Computed properties of Na2LaBiTeS3 (Pm)

This crystal was derived from Na2LaBiTe4 (P2/m) by replacing 75% of the Te by S in an ordered pattern.

How was it computed?
r2SCAN: meta-GGA DFT (our DFT code), gave the structure
HSE06: hybrid DFT (our DFT code), at the r2SCAN geometry
PBEsol: plane-wave DFT (our DFT code), relaxed for itself

Computing times, on virtual CPUs of a shared AMD EPYC server
Method | k-points | One run
r2SCAN (our DFT code) | 3×5×3 | 50 s on 1 CPU
PBEsol (our DFT code) | 3×5×3 | 30 s on 1 CPU
OFR2 (VASP) | 3×5×3 | not given
DD-r2SCANH (VASP) | 2×3×2 | not given
HSE06 (our DFT code) | 2×4×2 | 1.7 min on 1 CPU
One run is the wall time to compute the 8-atom cell from scratch, at fixed geometry with those k-points, plus any analysis of its bands, orbitals and charges, which differs between methods. One run of DD-r2SCANH (VASP) leaves out the run for its permittivity. Semilocal runs correct the energies, forces and stresses of HSE06 (our DFT code) for a coarse k-mesh, and a single run's time leaves them out.

Spin-orbit coupling is left out of the properties listed below, though the crystal holds Bi and Te. The formation energy's elemental references include the S8 molecule. The HSE06 k-mesh is coarse, which can put its gap about 0.05 eV off.

Where are the atoms?
data_Na2LaBiTeS3
_symmetry_space_group_name_H-M 'Pm'
_symmetry_Int_Tables_number 6
_cell_length_a 7.346
_cell_length_b 4.238
_cell_length_c 7.407
_cell_angle_alpha 90
_cell_angle_beta 110.63
_cell_angle_gamma 90
loop_
_atom_site_label
_atom_site_fract_x
_atom_site_fract_y
_atom_site_fract_z
Na1 0.0069 0 0.0586
Na2 0.0098 0.5 0.4777
S1 0.7127 0 0.2356
S2 0.2717 0 0.7351
S3 0.2582 0.5 0.252
Te1 0.768 0.5 0.7478
La1 0.4763 0.5 0.9974
Bi1 0.4964 0 0.4957

What does the calculation predict?
Property | r2SCAN | HSE06 | PBEsol
Band gap (eV) | 2.15 | 2.44 | 1.79
Formation energy (eV/atom) | −1.419 | n/a | −1.220
Volume per atom (Å³) | 26.98 | n/a | 26.21
Mean static permittivity | 26.9 | n/a | 24.7
Bulk modulus (GPa) | n/a | n/a | 38

In r2SCAN the gap is indirect; the valence edge is mainly Te p and S p.

What is known of its stability?
At 0 K, r2SCAN finds no imaginary vibration at the zone centre. Its r2SCAN energy of mixing from Na2LaBiTe4 and Na2LaBiS4 in the P2/m structure is +10 meV/atom.